Relaxed structures: Pb2SeTe

One point defect at a time was put into Pb2SeTe: Se vacancy (site 1 of 2); Se vacancy (site 2 of 2); Se-on-Pb antisite (site 1 of 2). The perfect cell has 36 atoms. Its lattice was held, and the atoms relaxed.

Pb2SeTe (C2/m), relaxed in r2SCAN:
{"group": "C2/m", "cell": {"a": 7.771, "b": 13.53, "c": 7.783, "beta": 109.45}, "sites": [["Pb", "4i", 0.2274, 0, 0.2472], ["Pb", "8j", 0.2414, 0.1674, 0.7567], ["Se", "2c", 0, 0, 0.5], ["Se", "4g", 0, 0.173, 0], ["Te", "2b", 0, 0.5, 0], ["Te", "4h", 0, 0.3393, 0.5]]}

A neutral Se vacancy (site 1 of 2) in Pb2SeTe (C2/m), 36-atom cell, relaxed in r2SCAN:
35
Lattice="-1.295 -6.7651 -7.3387 -1.295 6.7651 -7.3387 10.3621 0 -7.339" pbc="T T T"
Se 6.477 0.052 -18.347
Pb 4.032 -0.021 -16.508
Pb 7.707 2.189 -16.481
Pb 7.726 -2.263 -16.416
Se 5.179 -2.302 -14.682
Te 1.296 0.016 -14.678
Se 5.179 2.381 -14.674
Pb 6.541 -4.576 -12.875
Pb 2.69 -2.24 -12.85
Pb 6.523 4.502 -12.94
Pb -1.441 -0.021 -12.847
Pb 6.336 0.011 -12.841
Pb 2.72 2.132 -12.75
Se 3.884 0.046 -11.057
Te 3.853 4.64 -11.051
Te 3.865 -4.595 -11.026
Te 0.033 -2.125 -10.965
Te 7.772 -2.147 -11.008
Te 0.021 2.17 -10.991
Te 7.772 2.22 -11.008
Pb 1.167 -4.633 -9.266
Pb 9.208 0.011 -9.176
Pb 1.197 4.525 -9.166
Pb 5.122 -2.374 -9.113
Pb 5.115 2.379 -9.112
Pb 1.595 -0.086 -8.89
Te 6.421 0.032 -7.351
Se -1.292 -4.384 -7.343
Te -1.239 0.032 -7.327
Se 2.591 2.343 -7.339
Se -1.293 4.463 -7.335
Pb 3.587 -0.086 -5.787
Pb 0.059 -2.374 -5.564
Pb 0.066 2.379 -5.565
Se 1.297 0.046 -3.62

A neutral Se vacancy (site 1 of 2) in Pb2SeTe (C2/m), 36-atom cell, relaxed in PBEsol:
35
Lattice="-1.2787 -6.6693 -7.2431 -1.2787 6.6693 -7.2431 10.2284 0 -7.2429" pbc="T T T"
Se 6.393 0.035 -18.108
Pb 7.591 -2.206 -16.272
Pb 3.998 0.012 -16.245
Pb 7.614 2.195 -16.232
Se 5.119 -2.276 -14.487
Te 1.278 0.055 -14.486
Se 5.11 2.339 -14.478
Se 8.945 4.393 -14.485
Pb 6.45 -4.474 -12.74
Pb 2.638 -2.213 -12.725
Pb -1.441 0.012 -12.727
Pb 6.248 0.02 -12.743
Pb 6.473 4.464 -12.7
Pb 2.705 2.147 -12.592
Te 3.765 -4.595 -10.952
Te 7.671 -2.134 -10.865
Se 3.852 0.025 -10.872
Te 7.671 2.159 -10.865
Te 3.811 4.587 -10.884
Te 0.025 -2.082 -10.846
Te 0.07 2.075 -10.778
Pb 1.13 -4.522 -9.137
Pb 5.052 -2.308 -9.055
Pb 9.095 0.02 -8.987
Pb 5.029 2.287 -9.021
Pb 1.198 4.456 -9.004
Pb 1.546 -0.071 -8.869
Se -1.275 -4.33 -7.252
Te 6.327 -0.013 -7.274
Te -1.212 -0.013 -7.212
Se 2.557 2.334 -7.243
Pb 3.568 -0.071 -5.617
Pb 0.085 2.287 -5.465
Pb 0.062 -2.308 -5.431
Se 1.262 0.025 -3.615

A neutral Se vacancy (site 2 of 2) in Pb2SeTe (C2/m), 36-atom cell, relaxed in r2SCAN:
{"group": "C2/m", "cell": {"a": 14.904, "b": 13.53, "c": 12.698, "beta": 115.3}, "sites": [["Pb", "4i", 0.0124, 0, 0.2693], ["Pb", "4i", 0.1587, 0.5, 0.07], ["Pb", "4i", 0.1739, 0.5, 0.5974], ["Pb", "8j", 0.0001, 0.3324, 0.7578], ["Pb", "8j", 0.1643, 0.1655, 0.5728], ["Pb", "8j", 0.1683, 0.168, 0.0906], ["Se", "4g", 0, 0.3276, 0], ["Se", "4i", 0.1677, 0.5, 0.8346], ["Se", "8j", 0.1684, 0.1744, 0.3332], ["Te", "2a", 0, 0, 0], ["Te", "4h", 0, 0.3387, 0.5], ["Te", "4i", 0.1677, 0.5, 0.3348], ["Te", "8j", 0.1644, 0.1596, 0.8297]]}

A neutral Se vacancy (site 2 of 2) in Pb2SeTe (C2/m), 36-atom cell, relaxed in PBEsol:
{"group": "C2/m", "cell": {"a": 14.71, "b": 13.339, "c": 12.533, "beta": 115.29}, "sites": [["Pb", "4i", 0.014, 0, 0.2625], ["Pb", "4i", 0.155, 0.5, 0.07], ["Pb", "4i", 0.1763, 0.5, 0.597], ["Pb", "8j", 0.0026, 0.3345, 0.7581], ["Pb", "8j", 0.1655, 0.168, 0.5737], ["Pb", "8j", 0.1702, 0.1694, 0.0905], ["Se", "4g", 0, 0.3275, 0], ["Se", "4i", 0.1682, 0.5, 0.8354], ["Se", "8j", 0.1696, 0.1768, 0.3337], ["Te", "2a", 0, 0, 0], ["Te", "4h", 0, 0.3403, 0.5], ["Te", "4i", 0.1673, 0.5, 0.3345], ["Te", "8j", 0.164, 0.1582, 0.8297]]}

A neutral Se-on-Pb antisite (site 1 of 2) in Pb2SeTe (C2/m), 36-atom cell, relaxed in r2SCAN:
36
Lattice="-1.295 -6.7651 -7.3387 -1.295 6.7651 -7.3387 10.3621 0 -7.339" pbc="T T T"
Se 6.554 0 -18.335
Pb 7.593 -2.308 -16.471
Pb 3.99 0 -16.488
Pb 7.593 2.308 -16.471
Te 1.35 0 -14.73
Se 5.288 -2.3 -14.643
Se 5.288 2.3 -14.643
Pb 6.504 -4.484 -12.886
Pb 2.582 -2.312 -12.919
Pb -1.549 0 -12.873
Pb 2.582 2.312 -12.919
Pb 6.504 4.484 -12.886
Pb 6.102 0 -12.745
Te 0.021 -2.221 -11.108
Te 0.021 2.221 -11.108
Te 3.961 -4.589 -11.026
Te 7.885 -2.192 -11.008
Te 7.885 2.192 -11.008
Te 3.961 4.589 -11.026
Se 3.952 0 -10.926
Pb 1.18 -4.488 -9.097
Pb 4.971 -2.195 -9.133
Se 0.907 0 -9.143
Pb 9.22 0 -9.114
Pb 4.971 2.195 -9.133
Pb 1.18 4.488 -9.097
Te -0.904 0 -7.468
Se -1.223 -4.413 -7.376
Te 6.568 0 -7.357
Se -1.223 4.413 -7.376
Se 2.664 -2.406 -7.278
Se 2.664 2.406 -7.278
Pb 0.134 -2.316 -5.505
Pb 3.656 0 -5.543
Pb 0.134 2.316 -5.505
Se 1.389 0 -3.666

A neutral Se-on-Pb antisite (site 1 of 2) in Pb2SeTe (C2/m), 36-atom cell, relaxed in PBEsol:
36
Lattice="-1.2787 -6.6693 -7.2431 -1.2787 6.6693 -7.2431 10.2284 0 -7.2429" pbc="T T T"
Se 6.456 0 -18.117
Pb 7.524 -2.273 -16.256
Pb 7.524 2.273 -16.256
Pb 3.98 0 -16.243
Se 5.189 -2.28 -14.471
Te 1.323 0 -14.539
Se 5.189 2.28 -14.471
Pb 6.451 -4.446 -12.702
Pb 2.567 -2.275 -12.726
Pb -1.486 0 -12.737
Pb 2.567 2.275 -12.726
Pb 6.451 4.446 -12.702
Pb 5.964 0 -12.556
Te 3.886 -4.547 -10.889
Te 0.046 -2.131 -10.926
Te 7.74 -2.143 -10.879
Te 0.046 2.131 -10.926
Te 7.74 2.143 -10.879
Te 3.886 4.547 -10.889
Se 3.781 0 -10.746
Pb 1.183 -4.434 -9.003
Pb 4.926 -2.199 -9.007
Se 1.059 0 -8.992
Pb 9.114 0 -8.985
Pb 4.926 2.199 -9.007
Pb 1.183 4.434 -9.003
Te -0.867 0 -7.386
Se -1.235 -4.353 -7.292
Te 6.45 0 -7.267
Se -1.235 4.353 -7.292
Se 2.584 -2.362 -7.198
Se 2.584 2.362 -7.198
Pb 3.614 0 -5.517
Pb 0.141 -2.295 -5.422
Pb 0.141 2.295 -5.422
Se 1.342 0 -3.63
